Relaxed structures: HfSeH2

In HfSeH2, every Se atom was replaced by S or Te. Each began in the structure of HfSeH2, and the atoms and the lattice relaxed within its symmetry.

HfSeH2 (R3m), relaxed in optB88-vdW (VASP):
{"group": "R3m", "cell": {"a": 3.482, "c": 13.796}, "sites": [["H", "3a", 0, 0, 0.389], ["H", "3a", 0, 0, 0.6874], ["Hf", "3a", 0, 0, 0.0005], ["Se", "3a", 0, 0, 0.2026]]}

HfSeH2 (R3m), relaxed in r2SCAN+SOC (our DFT code):
{"group": "R3m", "cell": {"a": 3.471, "c": 13.725}, "sites": [["H", "3a", 0, 0, 0.3123], ["H", "3a", 0, 0, 0.6114], ["Hf", "3a", 0, 0, 0.9997], ["Se", "3a", 0, 0, 0.7972]]}

HfSH2 (R3m), relaxed in HSE06 (our DFT code):
{"group": "R3m", "cell": {"a": 3.417, "c": 12.959}, "sites": [["H", "3a", 0, 0, 0.3111], ["H", "3a", 0, 0, 0.6085], ["Hf", "3a", 0, 0, 0.0026], ["S", "3a", 0, 0, 0.7982]]}

HfSH2 (R3m), relaxed in PBEsol (GPAW):
{"group": "R3m", "cell": {"a": 3.39, "c": 12.85}, "sites": [["H", "3a", 0, 0, 0.3088], ["H", "3a", 0, 0, 0.6079], ["Hf", "3a", 0, 0, 0.0037], ["S", "3a", 0, 0, 0.8]]}

HfSH2 (R3m), relaxed in r2SCAN (our DFT code):
{"group": "R3m", "cell": {"a": 3.417, "c": 12.998}, "sites": [["H", "3a", 0, 0, 0.3114], ["H", "3a", 0, 0, 0.609], ["Hf", "3a", 0, 0, 0.0023], ["S", "3a", 0, 0, 0.7979]]}

HfSH2 (R3m), relaxed in r2SCAN+SOC (our DFT code):
{"group": "R3m", "cell": {"a": 3.414, "c": 12.989}, "sites": [["H", "3a", 0, 0, 0.3113], ["H", "3a", 0, 0, 0.609], ["Hf", "3a", 0, 0, 0.0022], ["S", "3a", 0, 0, 0.798]]}

HfSH2 (R3m), relaxed in HISS (our DFT code):
{"group": "R3m", "cell": {"a": 3.412, "c": 12.925}, "sites": [["H", "3a", 0, 0, 0.3914], ["H", "3a", 0, 0, 0.6883], ["Hf", "3a", 0, 0, 0.9977], ["S", "3a", 0, 0, 0.2022]]}

HfTeH2 (R3m), relaxed in optB88-vdW (VASP):
{"group": "R3m", "cell": {"a": 3.587, "c": 14.99}, "sites": [["H", "3a", 0, 0, 0.3139], ["H", "3a", 0, 0, 0.6148], ["Hf", "3a", 0, 0, 0.9955], ["Te", "3a", 0, 0, 0.7963]]}

HfTeH2 (R3m), relaxed in r2SCAN+SOC (our DFT code):
{"group": "R3m", "cell": {"a": 3.578, "c": 14.932}, "sites": [["H", "3a", 0, 0, 0.3849], ["H", "3a", 0, 0, 0.6863], ["Hf", "3a", 0, 0, 0.0042], ["Te", "3a", 0, 0, 0.2041]]}

HfTeH2 (R3m), relaxed in HISS (our DFT code):
{"group": "R3m", "cell": {"a": 3.575, "c": 14.829}, "sites": [["H", "3a", 0, 0, 0.3854], ["H", "3a", 0, 0, 0.6857], ["Hf", "3a", 0, 0, 0.004], ["Te", "3a", 0, 0, 0.2044]]}

HfSH2 (R3m), held on the lattice of HfSeH2, relaxed in HSE06 (our DFT code):
{"group": "R3m", "cell": {"a": 3.473, "c": 13.695}, "sites": [["H", "3a", 0, 0, 0.3899], ["H", "3a", 0, 0, 0.6858], ["Hf", "3a", 0, 0, 0.9971], ["S", "3a", 0, 0, 0.2067]]}

HfSH2 (R3m), held on the lattice of HfSeH2, relaxed in PBEsol (GPAW):
{"group": "R3m", "cell": {"a": 3.443, "c": 13.578}, "sites": [["H", "3a", 0, 0, 0.3121], ["H", "3a", 0, 0, 0.6097], ["Hf", "3a", 0, 0, 0.0035], ["S", "3a", 0, 0, 0.7952]]}

HfSH2 (R3m), held on the lattice of HfSeH2, relaxed in r2SCAN (our DFT code):
{"group": "R3m", "cell": {"a": 3.475, "c": 13.732}, "sites": [["H", "3a", 0, 0, 0.3141], ["H", "3a", 0, 0, 0.6105], ["Hf", "3a", 0, 0, 0.0027], ["S", "3a", 0, 0, 0.7932]]}

HfSH2 (R3m), held on the lattice of HfSeH2, relaxed in mBEEF (VASP):
{"group": "R3m", "cell": {"a": 3.454, "c": 13.684}, "sites": [["H", "3a", 0, 0, 0.3146], ["H", "3a", 0, 0, 0.6109], ["Hf", "3a", 0, 0, 0.0031], ["S", "3a", 0, 0, 0.7919]]}

HfSH2 (R3m), held on the lattice of HfSeH2, relaxed in r2SCAN+SOC (our DFT code):
{"group": "R3m", "cell": {"a": 3.471, "c": 13.725}, "sites": [["H", "3a", 0, 0, 0.314], ["H", "3a", 0, 0, 0.6105], ["Hf", "3a", 0, 0, 0.0027], ["S", "3a", 0, 0, 0.7933]]}

HfSH2 (R3m), held on the lattice of HfSeH2, relaxed in HISS (our DFT code):
{"group": "R3m", "cell": {"a": 3.468, "c": 13.651}, "sites": [["H", "3a", 0, 0, 0.3898], ["H", "3a", 0, 0, 0.6854], ["Hf", "3a", 0, 0, 0.9973], ["S", "3a", 0, 0, 0.2069]]}
